Relaxed structures: Hf2ZrCoCu2Al3

Films of Hf2ZrCoCu2Al3 with (110) faces were cut to different thicknesses. Each has the bulk's composition, and bare surfaces. Indices refer to the conventional cell of the ordered crystal (Amm2). On the hexagonal axes of the simpler crystal in which Zr and Hf aren't told apart, (110) is of the type {10-12}. The in-plane lattice was held at the bulk's, and all atoms relaxed.

The (110) surface of Hf2ZrCoCu2Al3 (Amm2), 3.7 Å film, relaxed in r2SCAN:
18
Lattice="11.8754 0 0 0 6.3998 0 0 0 16.3974" pbc="T T F"
Cu 2.794 4.452 6.491
Al 2.522 1.928 6.59
Al 0.965 6.056 6.849
Hf 8.57 2.981 7.28
Cu 10.982 4.435 7.344
Al 8.887 5.846 7.391
Zr 6.284 0.597 7.645
Co 6.829 4.569 7.877
Hf 4.659 3.211 7.967
Hf 3.299 0.011 8.431
Co 1.129 1.369 8.52
Zr 1.674 3.797 8.752
Al 10.946 2.646 9.006
Cu 8.852 1.235 9.054
Hf 11.264 6.181 9.118
Al 6.993 2.856 9.548
Al 5.436 5.128 9.807
Cu 5.164 1.252 9.907

The (110) surface of Hf2ZrCoCu2Al3 (Amm2), 3.7 Å film, relaxed in PBEsol:
18
Lattice="11.8235 0 0 0 6.3736 0 0 0 16.3974" pbc="T T F"
Cu 2.819 4.468 6.494
Al 2.499 1.943 6.587
Al 0.948 6.029 6.829
Hf 8.529 2.943 7.293
Cu 10.941 4.389 7.326
Al 8.855 5.81 7.387
Zr 6.258 0.603 7.672
Co 6.801 4.546 7.885
Hf 4.636 3.204 7.985
Hf 3.287 0.017 8.413
Co 1.122 1.359 8.512
Zr 1.665 3.79 8.725
Al 10.892 2.623 9.01
Cu 8.806 1.203 9.072
Hf 11.217 6.13 9.105
Al 6.975 2.842 9.568
Al 5.424 5.13 9.81
Cu 5.105 1.281 9.904

The (110) surface of Hf2ZrCoCu2Al3 (Amm2), 5.6 Å film, relaxed in r2SCAN:
27
Lattice="11.8754 0 0 0 6.3998 0 0 0 18.272" pbc="T T F"
Hf 8.529 3.239 6.684
Al 2.413 2.032 6.903
Cu 2.982 4.571 6.928
Al 1.019 6.193 7.141
Al 11.487 2.068 7.318
Zr 6.234 0.629 7.434
Co 6.453 4.387 7.455
Cu 10.895 4.562 7.514
Cu 8.976 1.219 8.162
Al 8.467 5.302 8.506
Hf 4.442 3.148 8.608
Hf 3.479 0.038 8.809
Co 1.347 1.435 9.136
Al 7.285 2.864 9.136
Zr 1.347 3.957 9.136
Hf 11.09 0.038 9.463
Hf 10.127 3.148 9.664
Al 6.102 5.302 9.766
Cu 5.593 1.219 10.11
Zr 8.335 0.629 10.838
Co 8.116 4.387 10.817
Cu 3.674 4.562 10.758
Al 3.082 2.068 10.954
Al 1.675 6.193 11.131
Cu 11.587 4.571 11.344
Al 0.281 2.032 11.369
Hf 6.04 3.239 11.588

The (110) surface of Hf2ZrCoCu2Al3 (Amm2), 5.6 Å film, relaxed in PBEsol:
27
Lattice="11.8235 0 0 0 6.3736 0 0 0 18.272" pbc="T T F"
Hf 8.426 3.236 6.663
Al 2.515 2.029 6.954
Cu 3.2 4.601 7.008
Al 1.107 6.136 7.131
Al 11.498 2.052 7.241
Cu 10.877 4.543 7.427
Zr 6.123 0.632 7.481
Co 6.328 4.376 7.483
Cu 8.89 1.196 8.077
Al 8.406 5.278 8.466
Hf 4.43 3.117 8.755
Hf 3.474 0.039 8.915
Co 1.341 1.442 9.136
Al 7.253 2.841 9.136
Zr 1.341 3.933 9.136
Hf 11.032 0.039 9.357
Hf 10.076 3.117 9.517
Al 6.099 5.278 9.806
Cu 5.615 1.196 10.195
Zr 8.382 0.632 10.791
Co 8.178 4.376 10.789
Cu 3.628 4.543 10.845
Al 3.007 2.052 11.031
Al 1.575 6.136 11.141
Al 0.167 2.029 11.318
Cu 11.306 4.601 11.264
Hf 6.08 3.236 11.609

The (110) surface of Hf2ZrCoCu2Al3 (Amm2), 7.5 Å film, relaxed in r2SCAN:
36
Lattice="11.8754 0 0 0 6.3998 0 0 0 20.1466" pbc="T T F"
Cu 2.469 4.456 6.702
Al 2.119 1.975 6.816
Hf 8.658 3.291 6.759
Zr 6.523 0.685 7.333
Al 0.748 6.174 7.289
Co 6.61 4.447 7.374
Al 11.322 2.079 7.703
Cu 10.813 4.538 7.892
Hf 4.476 3.163 8.054
Hf 3.517 6.392 8.383
Cu 9.055 1.33 8.479
Al 8.528 5.342 8.664
Zr 1.361 3.902 9.074
Co 1.372 1.279 9.174
Al 7.253 2.931 9.165
Al 5.999 5.266 9.594
Cu 5.522 1.279 9.784
Hf 11.088 0.024 9.877
Hf 10.092 3.224 10.27
Cu 3.783 4.479 10.363
Al 3.306 2.066 10.552
Co 7.933 4.479 10.973
Al 2.052 6.131 10.982
Zr 7.944 0.702 11.072
Al 0.777 2.142 11.483
Cu 0.25 4.53 11.668
Hf 5.787 3.192 11.764
Hf 4.829 6.363 12.093
Cu 10.368 1.338 12.255
Al 9.859 5.278 12.444
Co 2.694 1.247 12.773
Zr 2.782 3.884 12.813
Al 8.557 2.974 12.857
Al 7.186 5.175 13.331
Hf 0.647 0.091 13.388
Cu 6.836 1.256 13.444

The (110) surface of Hf2ZrCoCu2Al3 (Amm2), 7.5 Å film, relaxed in PBEsol:
36
Lattice="11.8235 0 0 0 6.3736 0 0 0 20.1466" pbc="T T F"
Cu 2.51 4.443 6.716
Al 2.136 1.969 6.821
Hf 8.618 3.266 6.795
Al 0.756 6.128 7.287
Zr 6.5 0.703 7.374
Co 6.578 4.444 7.393
Al 11.268 2.066 7.725
Cu 10.767 4.514 7.906
Hf 4.476 3.149 8.069
Hf 3.525 6.361 8.377
Cu 9.016 1.326 8.518
Al 8.501 5.325 8.687
Zr 1.362 3.883 9.058
Co 1.369 1.275 9.156
Al 7.221 2.917 9.197
Al 5.975 5.25 9.615
Cu 5.498 1.275 9.801
Hf 11.046 0.016 9.867
Hf 10.041 3.202 10.28
Cu 3.767 4.462 10.346
Al 3.289 2.063 10.531
Co 7.896 4.462 10.991
Al 2.044 6.104 10.95
Zr 7.902 0.697 11.088
Al 0.763 2.138 11.46
Cu 0.249 4.513 11.628
Hf 5.74 3.174 11.77
Hf 4.788 6.336 12.078
Cu 10.321 1.328 12.24
Al 9.82 5.253 12.422
Co 2.686 1.257 12.753
Zr 2.764 3.89 12.772
Al 8.509 2.941 12.859
Al 7.129 5.156 13.326
Hf 0.646 0.079 13.351
Cu 6.754 1.257 13.431
